Relaxed structures: GaBSb2

Films of GaBSb2 with (11-20) faces were cut to different thicknesses. Each has the bulk's composition, and bare surfaces. Indices refer to the conventional cell of the ordered crystal (R3m). On the cubic axes of the simpler crystal in which B and Ga aren't told apart, (11-20) is of the type {110}. The in-plane lattice was held at the bulk's, and all atoms relaxed.

GaBSb2 (R3m), relaxed in PBE (GPAW):
{"group": "R3m", "cell": {"a": 4.044, "c": 20.201}, "sites": [["B", "3a", 0, 0, 0.001], ["Ga", "3a", 0, 0, 0.5014], ["Sb", "3a", 0, 0, 0.1143], ["Sb", "3a", 0, 0, 0.6332]]}

The (11-20) surface of GaBSb2 (R3m), 4.1 Å film, relaxed in PBE (GPAW):
8
Lattice="7.1272 0.0021 0 -2.2959 6.6164 0 0 0 15.0253" pbc="T T F"
Sb 4.011 2.463 6.024
Sb -1.152 5.552 6.6
B 5.74 3.369 7.139
Ga 3.42 0.2 7.314
Ga 2.272 3.508 7.711
B 6.888 0.061 7.886
Sb -0.004 2.244 8.425
Sb 2.863 5.771 9.002

The (11-20) surface of GaBSb2 (R3m), 6.1 Å film, relaxed in PBE (GPAW):
12
Lattice="7.1272 0.0021 0 -2.2959 6.6164 0 0 0 17.0506" pbc="T T F"
Sb 3.887 2.794 6.154
Ga 3.528 0.28 6.757
Sb -1.113 5.525 6.986
B 5.493 3.373 7.659
Sb 0.075 2.198 8.525
Ga 2.61 2.954 8.525
Sb 2.737 5.668 8.525
B 4.749 6.603 8.525
B 5.493 3.373 9.392
Sb -1.113 5.525 10.065
Ga 3.528 0.28 10.293
Sb 3.887 2.794 10.897

The (11-20) surface of GaBSb2 (R3m), 8.1 Å film, relaxed in PBE (GPAW):
16
Lattice="7.1272 0.0021 0 -2.2959 6.6164 0 0 0 19.076" pbc="T T F"
Sb 3.943 2.663 5.91
Sb -1.359 5.658 6.64
Ga 3.358 0.254 6.902
B 5.731 3.391 7.067
Ga 2.542 3.162 8.208
Sb -0.053 2.326 8.544
Sb 2.715 5.77 8.644
B -2.263 6.557 8.627
Sb 3.863 2.462 10.432
B -1.115 3.249 10.449
Sb -1.201 5.634 10.532
Ga 1.394 6.47 10.868
B 6.879 0.083 12.009
Ga 2.21 3.562 12.174
Sb -0.211 2.349 12.436
Sb 2.795 5.971 13.166
